Relaxed structures: ZrC

A uniaxial stress strained ZrC along [111]. Positive strain is tensile. The atoms and the rest of the lattice relaxed, so that the only stress is the imposed one.

ZrC (Fm-3m), relaxed in HSEsol (our DFT code):
{"group": "Fm-3m", "cell": {"a": 4.666}, "sites": [["C", "4b", 0, 0, 0.5], ["Zr", "4a", 0, 0, 0]]}

ZrC (Fm-3m), -2% uniaxial strain along [111], relaxed in r2SCAN (our DFT code):
{"group": "R-3m", "cell": {"a": 3.346, "c": 7.997}, "sites": [["C", "3b", 0, 0, 0.5], ["Zr", "3a", 0, 0, 0]]}

ZrC (Fm-3m), -2% uniaxial strain along [111], relaxed in PBEsol (our DFT code):
{"group": "R-3m", "cell": {"a": 3.317, "c": 7.925}, "sites": [["C", "3b", 0, 0, 0.5], ["Zr", "3a", 0, 0, 0]]}

ZrC (Fm-3m), -2% uniaxial strain along [111], relaxed in SG4 (VASP):
{"group": "R-3m", "cell": {"a": 3.315, "c": 7.921}, "sites": [["C", "3b", 0, 0, 0.5], ["Zr", "3a", 0, 0, 0]]}

ZrC (Fm-3m), -2% uniaxial strain along [111], relaxed in rSCAN (VASP):
{"group": "R-3m", "cell": {"a": 3.342, "c": 7.986}, "sites": [["C", "3b", 0, 0, 0.5], ["Zr", "3a", 0, 0, 0]]}

ZrC (Fm-3m), -2% uniaxial strain along [111], relaxed in HSE06 (our DFT code):
{"group": "R-3m", "cell": {"a": 3.331, "c": 7.962}, "sites": [["C", "3b", 0, 0, 0.5], ["Zr", "3a", 0, 0, 0]]}

ZrC (Fm-3m), -2% uniaxial strain along [111], relaxed in HSEsol (our DFT code):
{"group": "R-3m", "cell": {"a": 3.314, "c": 7.92}, "sites": [["C", "3b", 0, 0, 0.5], ["Zr", "3a", 0, 0, 0]]}

ZrC (Fm-3m), -2% uniaxial strain along [111], relaxed in rev-vdW-DF2 (CP2K):
{"group": "R-3m", "cell": {"a": 3.332, "c": 7.96}, "sites": [["C", "3b", 0, 0, 0.5], ["Zr", "3a", 0, 0, 0]]}

ZrC (Fm-3m), -1% uniaxial strain along [111], relaxed in r2SCAN (our DFT code):
{"group": "R-3m", "cell": {"a": 3.338, "c": 8.079}, "sites": [["C", "3b", 0, 0, 0.5], ["Zr", "3a", 0, 0, 0]]}

ZrC (Fm-3m), -1% uniaxial strain along [111], relaxed in PBEsol (our DFT code):
{"group": "R-3m", "cell": {"a": 3.309, "c": 8.006}, "sites": [["C", "3b", 0, 0, 0.5], ["Zr", "3a", 0, 0, 0]]}

ZrC (Fm-3m), -1% uniaxial strain along [111], relaxed in SG4 (VASP):
{"group": "R-3m", "cell": {"a": 3.307, "c": 8.002}, "sites": [["C", "3b", 0, 0, 0.5], ["Zr", "3a", 0, 0, 0]]}

ZrC (Fm-3m), -1% uniaxial strain along [111], relaxed in rSCAN (VASP):
{"group": "R-3m", "cell": {"a": 3.334, "c": 8.068}, "sites": [["C", "3b", 0, 0, 0.5], ["Zr", "3a", 0, 0, 0]]}

ZrC (Fm-3m), -1% uniaxial strain along [111], relaxed in HSE06 (our DFT code):
{"group": "R-3m", "cell": {"a": 3.324, "c": 8.044}, "sites": [["C", "3b", 0, 0, 0.5], ["Zr", "3a", 0, 0, 0]]}

ZrC (Fm-3m), -1% uniaxial strain along [111], relaxed in HSEsol (our DFT code):
{"group": "R-3m", "cell": {"a": 3.306, "c": 8.001}, "sites": [["C", "3b", 0, 0, 0.5], ["Zr", "3a", 0, 0, 0]]}

ZrC (Fm-3m), -1% uniaxial strain along [111], relaxed in rev-vdW-DF2 (CP2K):
{"group": "R-3m", "cell": {"a": 3.324, "c": 8.041}, "sites": [["C", "3b", 0, 0, 0.5], ["Zr", "3a", 0, 0, 0]]}

ZrC (Fm-3m), +1% uniaxial strain along [111], relaxed in r2SCAN (our DFT code):
{"group": "R-3m", "cell": {"a": 3.325, "c": 8.242}, "sites": [["C", "3b", 0, 0, 0.5], ["Zr", "3a", 0, 0, 0]]}

ZrC (Fm-3m), +1% uniaxial strain along [111], relaxed in PBEsol (our DFT code):
{"group": "R-3m", "cell": {"a": 3.294, "c": 8.168}, "sites": [["C", "3b", 0, 0, 0.5], ["Zr", "3a", 0, 0, 0]]}

ZrC (Fm-3m), +1% uniaxial strain along [111], relaxed in SG4 (VASP):
{"group": "R-3m", "cell": {"a": 3.292, "c": 8.163}, "sites": [["C", "3b", 0, 0, 0.5], ["Zr", "3a", 0, 0, 0]]}

ZrC (Fm-3m), +1% uniaxial strain along [111], relaxed in rSCAN (VASP):
{"group": "R-3m", "cell": {"a": 3.32, "c": 8.231}, "sites": [["C", "3b", 0, 0, 0.5], ["Zr", "3a", 0, 0, 0]]}

ZrC (Fm-3m), +1% uniaxial strain along [111], relaxed in HSE06 (our DFT code):
{"group": "R-3m", "cell": {"a": 3.311, "c": 8.206}, "sites": [["C", "3b", 0, 0, 0.5], ["Zr", "3a", 0, 0, 0]]}

ZrC (Fm-3m), +1% uniaxial strain along [111], relaxed in HSEsol (our DFT code):
{"group": "R-3m", "cell": {"a": 3.293, "c": 8.163}, "sites": [["C", "3b", 0, 0, 0.5], ["Zr", "3a", 0, 0, 0]]}

ZrC (Fm-3m), +1% uniaxial strain along [111], relaxed in rev-vdW-DF2 (CP2K):
{"group": "R-3m", "cell": {"a": 3.309, "c": 8.203}, "sites": [["C", "3b", 0, 0, 0.5], ["Zr", "3a", 0, 0, 0]]}

ZrC (Fm-3m), +2% uniaxial strain along [111], relaxed in r2SCAN (our DFT code):
{"group": "R-3m", "cell": {"a": 3.318, "c": 8.324}, "sites": [["C", "3b", 0, 0, 0.5], ["Zr", "3a", 0, 0, 0]]}

ZrC (Fm-3m), +2% uniaxial strain along [111], relaxed in PBEsol (our DFT code):
{"group": "R-3m", "cell": {"a": 3.287, "c": 8.249}, "sites": [["C", "3b", 0, 0, 0.5], ["Zr", "3a", 0, 0, 0]]}

ZrC (Fm-3m), +2% uniaxial strain along [111], relaxed in SG4 (VASP):
{"group": "R-3m", "cell": {"a": 3.285, "c": 8.244}, "sites": [["C", "3b", 0, 0, 0.5], ["Zr", "3a", 0, 0, 0]]}

ZrC (Fm-3m), +2% uniaxial strain along [111], relaxed in rev-vdW-DF2 (VASP):
{"group": "R-3m", "cell": {"a": 3.306, "c": 8.297}, "sites": [["C", "3b", 0, 0, 0.5], ["Zr", "3a", 0, 0, 0]]}

ZrC (Fm-3m), +2% uniaxial strain along [111], relaxed in rSCAN (VASP):
{"group": "R-3m", "cell": {"a": 3.314, "c": 8.312}, "sites": [["C", "3b", 0, 0, 0.5], ["Zr", "3a", 0, 0, 0]]}

ZrC (Fm-3m), +2% uniaxial strain along [111], relaxed in HSE06 (our DFT code):
{"group": "R-3m", "cell": {"a": 3.304, "c": 8.287}, "sites": [["C", "3b", 0, 0, 0.5], ["Zr", "3a", 0, 0, 0]]}

ZrC (Fm-3m), +2% uniaxial strain along [111], relaxed in HSEsol (our DFT code):
{"group": "R-3m", "cell": {"a": 3.286, "c": 8.243}, "sites": [["C", "3b", 0, 0, 0.5], ["Zr", "3a", 0, 0, 0]]}

ZrC (Fm-3m), +2% uniaxial strain along [111], other dimensions held, relaxed in r2SCAN (our DFT code):
{"group": "R-3m", "cell": {"a": 3.331, "c": 8.324}, "sites": [["C", "3b", 0, 0, 0.5], ["Zr", "3a", 0, 0, 0]]}

ZrC (Fm-3m), +2% uniaxial strain along [111], other dimensions held, relaxed in PBEsol (our DFT code):
{"group": "R-3m", "cell": {"a": 3.301, "c": 8.249}, "sites": [["C", "3b", 0, 0, 0.5], ["Zr", "3a", 0, 0, 0]]}

ZrC (Fm-3m), +2% uniaxial strain along [111], other dimensions held, relaxed in SG4 (VASP):
{"group": "R-3m", "cell": {"a": 3.3, "c": 8.244}, "sites": [["C", "3b", 0, 0, 0.5], ["Zr", "3a", 0, 0, 0]]}

ZrC (Fm-3m), +2% uniaxial strain along [111], other dimensions held, relaxed in rSCAN (VASP):
{"group": "R-3m", "cell": {"a": 3.327, "c": 8.312}, "sites": [["C", "3b", 0, 0, 0.5], ["Zr", "3a", 0, 0, 0]]}

ZrC (Fm-3m), +2% uniaxial strain along [111], other dimensions held, relaxed in HSE06 (our DFT code):
{"group": "R-3m", "cell": {"a": 3.317, "c": 8.287}, "sites": [["C", "3b", 0, 0, 0.5], ["Zr", "3a", 0, 0, 0]]}

ZrC (Fm-3m), +2% uniaxial strain along [111], other dimensions held, relaxed in HSEsol (our DFT code):
{"group": "R-3m", "cell": {"a": 3.299, "c": 8.243}, "sites": [["C", "3b", 0, 0, 0.5], ["Zr", "3a", 0, 0, 0]]}

ZrC (Fm-3m), +2% uniaxial strain along [111], other dimensions held, relaxed in rev-vdW-DF2 (CP2K):
{"group": "R-3m", "cell": {"a": 3.316, "c": 8.285}, "sites": [["C", "3b", 0, 0, 0.5], ["Zr", "3a", 0, 0, 0]]}
